Crystal record: MnGeN2 (P63/mmc)

MnGeN2 was derived from CoCN2 (P63/mmc) by replacing C by Ge, then replacing Co by Mn.

Method
We optimised the atoms and lattice with plane-wave PBEsol in our DFT code, keeping the symmetry. For comparison we relaxed it with the hybrid HSE06 (our DFT code) and the machine-learned potential PET-OMat-S.

Computing times, on virtual CPUs of a shared AMD EPYC server
Method | k-points | One run
PBEsol (our DFT code) | 15×15×3 | 40 s on 1 CPU
r2SCAN (our DFT code) | 15×15×3 | 33 s on 1 CPU
HSE06 (our DFT code) | 12×12×3 | 52 s on 8 CPUs
PET-OMat-S | n/a | under 1 s on 1 CPU
PBEsol+DMFT (w2dynamics) | 20×20×4 | not given
One run is the wall time to compute the 8-atom cell from scratch, at fixed geometry with those k-points, plus any analysis of its bands, orbitals and charges, which differs between methods. DMFT's k-points and times are for primitive cells, which can have fewer atoms, and one run covers its bands and all the iterations of its loop.

The formation energy's elemental references include antiferromagnetic fcc Mn. HSE06 tends to make a metal's bands too wide and its moments too large, so a GGA is often nearer to measurement. Bulk MnGeN2 was computed with parallel spins. At its relaxed geometry under PBEsol, the lower of two antiparallel starts ends within 15 meV per magnetic atom, so the true order is left open.

Structure
The crystal is hexagonal, P63/mmc (No. 194), with a = 2.850 Å, c = 11.825 Å. Its sites are Ge 2c (1/3, 2/3, 1/4); N 4f (1/3, 2/3, 0.0870); Mn 2a (0, 0, 0).

Stability
At 0 K, PBEsol finds no imaginary vibration at the zone centre, though PET-OMat-S finds a vibration that is very soft or unstable.

Properties
Property | Method and value
Formation energy (eV/atom) | PBEsol gives −0.021, PET-OMat-S gives 0.034
Spin moment per atom (μB) | PBEsol gives 0.58, HSE06 gives 0.75
Volume per atom (Å³) | PBEsol gives 10.40, PET-OMat-S gives 10.87
Bulk modulus (GPa) | PBEsol gives 177, PET-OMat-S gives 149

It has no band gap in PBEsol, and the states at the Fermi level are mainly Mn d and N p. It has none in HSE06 either. LDA in the program VASP disagrees on the formation energy, giving −0.156 eV/atom. Dynamical mean-field theory (PBEsol+DMFT in w2dynamics; U = 6.8 eV and J = 0.76 eV on Mn d; a static U of 6 eV on N p) describes the paramagnet at 600 K. Such results depend on U and J, and some true Mott insulators stay metals. The paramagnet is a bad metal, in which d electrons of Mn scatter too strongly to form quasiparticles, so it has no mass enhancement. It has unscreened d moments of up to 2.7 μB.

Experiment
A sample of this composition has been made, with a cell that fits Pna21 (Häusler et al., 2018).